Relaxed structures: Pb7Se2Te5

One point defect at a time was put into Pb7Se2Te5: Te vacancy (site 1 of 3); Se-on-Te antisite (site 1 of 3); Li interstitial. The perfect cell has 28 atoms. Its lattice was held, and the atoms relaxed.

Pb7Se2Te5 (P-1), relaxed in PBEsol:
{"group": "P-1", "cell": {"a": 4.486, "b": 7.774, "c": 13.447, "alpha": 95.64, "beta": 90.1, "gamma": 106.77}, "sites": [["Pb", "1b", 0, 0, 0.5], ["Pb", "2i", 0.1431, 0.2866, 0.0794], ["Pb", "2i", 0.2937, 0.5878, 0.6482], ["Pb", "2i", 0.4379, 0.876, 0.22], ["Se", "2i", 0.0713, 0.1424, 0.2901], ["Te", "1d", 0.5, 0, 0], ["Te", "2i", 0.2072, 0.4142, 0.8589], ["Te", "2i", 0.3528, 0.7057, 0.4273]]}

A neutral Te vacancy (site 1 of 3) in Pb7Se2Te5 (P-1), 28-atom cell, relaxed in PBEsol:
27
Lattice="7.4434 -2.2429 -0.0076 -0.0003 -8.9727 0.0082 1.3708 4.4986 -13.381" pbc="T T T"
Te 1.409 2.247 -13.37
Te 8.794 -4.474 -13.262
Pb 3.444 -0.004 -12.376
Pb 3.404 -4.465 -12.295
Te 5.593 -2.243 -11.462
Te 5.577 2.255 -11.465
Pb 7.618 0.022 -10.431
Pb 7.559 -4.501 -10.257
Se 2.073 -4.468 -9.457
Se 2.132 -0.011 -9.464
Pb 3.985 -2.213 -8.664
Pb 3.99 -6.741 -8.622
Te 6.089 0.006 -7.646
Pb 7.978 -6.514 -6.77
Pb 8.049 -2.382 -6.712
Te 2.651 -6.718 -5.757
Te 2.797 -2.254 -5.722
Pb 4.894 -4.545 -4.87
Pb 4.783 0.078 -4.744
Se 6.772 -6.719 -3.907
Se 6.757 -2.264 -3.907
Pb 1.201 -2.212 -2.963
Pb 1.173 -6.749 -2.916
Te 3.332 -4.5 -1.998
Te 3.276 -8.964 -1.871
Pb 5.423 -6.718 -1.063
Pb 5.418 -2.252 -1.08

A neutral Te vacancy (site 1 of 3) in Pb7Se2Te5 (P-1), 28-atom cell, relaxed in r2SCAN:
27
Lattice="7.5483 -2.2734 -0.0091 -0.0005 -9.0952 -0.0017 1.3883 4.5451 -13.5722" pbc="T T T"
Te 1.412 2.28 -13.554
Te 1.389 -2.287 -13.502
Pb 3.481 -0.03 -12.645
Pb 3.415 -4.531 -12.4
Te 5.648 2.263 -11.653
Te 5.645 -2.272 -11.621
Pb 7.735 -4.631 -10.66
Pb 7.676 0.065 -10.547
Se 2.122 -4.531 -9.684
Se 2.129 -0.046 -9.608
Pb 3.94 -7.009 -8.757
Pb 3.942 -2.146 -8.747
Te 6.182 0 -7.751
Pb 7.983 -6.49 -6.705
Pb 8.029 -2.587 -6.681
Te 2.833 -6.776 -5.836
Te 2.829 -2.286 -5.794
Pb 5.176 -4.621 -5.116
Pb 4.822 0.119 -4.802
Se 6.904 -6.787 -3.995
Se 6.94 -2.3 -3.936
Pb 1.292 -6.874 -3.085
Pb 1.249 -2.225 -2.931
Te 3.368 -4.566 -1.965
Te 3.353 -9.073 -1.924
Pb 5.446 -2.327 -1.092
Pb 5.431 -6.771 -0.964

A neutral Se-on-Te antisite (site 1 of 3) in Pb7Se2Te5 (P-1), 28-atom cell, relaxed in PBEsol:
28
Lattice="7.4434 -2.2429 -0.0076 -0.0003 -8.9727 0.0082 1.3708 4.4986 -13.381" pbc="T T T"
Te 8.795 -4.472 -13.323
Pb 3.399 -4.474 -12.309
Pb 3.409 0.007 -12.313
Te 5.551 -2.231 -11.49
Te 5.558 2.251 -11.483
Pb 7.625 -0.007 -10.432
Pb 7.563 -4.466 -10.339
Se 2.041 -4.473 -9.485
Se 2.111 0.005 -9.479
Pb 4.022 -6.652 -8.627
Pb 4.033 -2.305 -8.642
Se 6.047 -4.481 -7.661
Te 6.041 0.008 -7.668
Pb 8.064 -6.664 -6.718
Pb 8.078 -2.292 -6.734
Te 2.685 -6.726 -5.736
Te 2.764 -2.234 -5.725
Pb 4.869 -4.492 -4.821
Pb 4.832 0.016 -4.722
Se 6.76 -6.721 -3.891
Se 6.754 -2.244 -3.902
Pb 1.206 -6.724 -2.923
Pb 1.221 -2.241 -2.947
Te 3.267 -8.967 -1.885
Te 3.297 -4.488 -1.941
Pb 5.421 -6.726 -1.068
Pb 5.419 -2.243 -1.068
Te 0.008 -2.244 0.001

A neutral Se-on-Te antisite (site 1 of 3) in Pb7Se2Te5 (P-1), 28-atom cell, relaxed in r2SCAN:
28
Lattice="7.5483 -2.2734 -0.0091 -0.0005 -9.0952 -0.0017 1.3883 4.5451 -13.5722" pbc="T T T"
Te 8.914 -4.548 -13.527
Pb 3.45 -4.546 -12.519
Pb 3.458 -0.008 -12.5
Te 5.609 -2.276 -11.651
Te 5.613 2.27 -11.642
Pb 7.726 -0.016 -10.589
Pb 7.667 -4.54 -10.5
Se 2.064 -4.544 -9.631
Se 2.121 -0.008 -9.625
Pb 4.082 -2.349 -8.758
Pb 4.075 -6.746 -8.748
Se 6.126 -4.552 -7.777
Te 6.126 -0.001 -7.781
Pb 8.183 -6.771 -6.822
Pb 8.212 -2.318 -6.837
Te 2.717 -6.823 -5.829
Te 2.789 -2.275 -5.813
Pb 4.965 -4.546 -4.905
Pb 4.92 0.001 -4.8
Se 6.85 -6.817 -3.955
Se 6.843 -2.281 -3.961
Pb 1.242 -6.811 -2.975
Pb 1.249 -2.281 -2.985
Te 3.348 -4.551 -1.975
Te 3.32 -9.093 -1.931
Pb 5.491 -6.819 -1.07
Pb 5.493 -2.275 -1.061
Te 0.001 -2.277 -0.002

A neutral Li interstitial in Pb7Se2Te5 (P-1), 28-atom cell, relaxed in PBEsol:
29
Lattice="7.4434 -2.2429 -0.0076 -0.0003 -8.9727 0.0082 1.3708 4.4986 -13.381" pbc="T T T"
Te 1.379 2.229 -13.375
Li 6.094 -4.489 -12.905
Pb 3.403 0.007 -12.299
Pb 3.166 -4.448 -12.219
Te 5.531 -2.23 -11.487
Te 5.532 2.239 -11.491
Pb 7.594 0.006 -10.424
Pb 7.698 -4.455 -10.273
Se 2.038 -4.483 -9.454
Se 2.067 0.019 -9.485
Pb 4.02 -6.715 -8.666
Pb 4.009 -2.23 -8.66
Te 6.054 0.007 -7.66
Te 6.052 -4.479 -7.633
Pb 0.697 -4.488 -6.655
Pb 0.722 0.017 -6.713
Te 2.782 -6.73 -5.712
Te 2.776 -2.235 -5.713
Pb 4.823 -4.485 -4.718
Pb 4.84 0.005 -4.705
Se 6.795 -6.717 -3.901
Se 6.78 -2.25 -3.92
Pb 1.197 -6.753 -2.979
Pb 1.217 -2.217 -2.976
Te 3.287 -8.97 -1.875
Te 3.215 -4.483 -1.902
Pb 5.426 -6.59 -1.236
Pb 5.465 -2.401 -1.232
Te 7.407 -8.948 -0.025

A neutral Li interstitial in Pb7Se2Te5 (P-1), 28-atom cell, relaxed in r2SCAN:
29
Lattice="7.5483 -2.2734 -0.0091 -0.0005 -9.0952 -0.0017 1.3883 4.5451 -13.5722" pbc="T T T"
Te 8.935 -0.026 -13.577
Li 6.161 -4.57 -13.082
Pb 3.469 -0.003 -12.506
Pb 3.168 -4.519 -12.4
Te 5.583 -2.283 -11.651
Te 5.582 2.259 -11.642
Pb 7.666 -0.004 -10.59
Pb 7.825 -4.512 -10.408
Se 2.057 -4.548 -9.613
Se 2.084 0 -9.614
Pb 4.084 -6.812 -8.799
Pb 4.076 -2.265 -8.786
Te 6.141 0.002 -7.769
Te 6.142 -4.553 -7.75
Pb 0.714 -4.562 -6.752
Pb 0.751 0.015 -6.831
Te 2.808 -6.831 -5.792
Te 2.804 -2.273 -5.795
Pb 4.902 -4.551 -4.817
Pb 4.912 -0.004 -4.779
Se 6.892 -6.81 -3.958
Se 6.87 -2.29 -3.956
Pb 1.225 -6.855 -3.02
Pb 1.257 -2.245 -3.018
Te 3.358 -9.091 -1.912
Te 3.28 -4.552 -1.938
Pb 5.516 -6.678 -1.281
Pb 5.553 -2.441 -1.271
Te 7.491 -9.077 -0.022
